Relaxed structures: TiCu

One point defect at a time was put into strained TiCu: Cu vacancy; Ti-on-Cu antisite. The perfect cell has 32 atoms. Its lattice was held, and the atoms relaxed.

TiCu (P4/nmm), under -1.5% of biaxial strain in the (001) plane, relaxed in LDA (VASP):
{"group": "P4/nmm", "origin": 2, "cell": {"a": 2.997, "c": 5.888}, "sites": [["Cu", "2c", 0.25, 0.25, 0.1082], ["Ti", "2c", 0.25, 0.25, 0.6446]]}

A neutral Cu vacancy in TiCu (P4/nmm), under -1.5% of biaxial strain in the (001) plane, 32-atom cell, relaxed in LDA (VASP):
{"group": "I4mm", "cell": {"a": 8.477, "c": 11.776}, "sites": [["Cu", "2a", 0, 0, 0.0698], ["Cu", "4b", 0, 0.5, 0.0707], ["Cu", "8c", 0.2482, 0.2482, 0.0716], ["Cu", "8d", 0, 0.2437, 0.6772], ["Cu", "8d", 0, 0.2512, 0.1787], ["Ti", "2a", 0, 0, 0.2973], ["Ti", "2a", 0, 0, 0.8029], ["Ti", "4b", 0, 0.5, 0.3041], ["Ti", "8c", 0.2498, 0.2498, 0.3029], ["Ti", "8d", 0, 0.2424, 0.4497], ["Ti", "8d", 0, 0.2506, 0.9473]]}

A neutral Ti-on-Cu antisite in TiCu (P4/nmm), under -1.5% of biaxial strain in the (001) plane, 32-atom cell, relaxed in LDA (VASP):
{"group": "I4mm", "cell": {"a": 8.477, "c": 11.776}, "sites": [["Cu", "2a", 0, 0, 0.0737], ["Cu", "4b", 0, 0.5, 0.0728], ["Cu", "8c", 0.249, 0.249, 0.5704], ["Cu", "8d", 0, 0.2484, 0.1809], ["Cu", "8d", 0, 0.2528, 0.6795], ["Ti", "2a", 0, 0, 0.3085], ["Ti", "2a", 0, 0, 0.5567], ["Ti", "2a", 0, 0, 0.8063], ["Ti", "4b", 0, 0.5, 0.304], ["Ti", "8c", 0.2465, 0.2465, 0.8013], ["Ti", "8d", 0, 0.2484, 0.949], ["Ti", "8d", 0, 0.258, 0.4443]]}
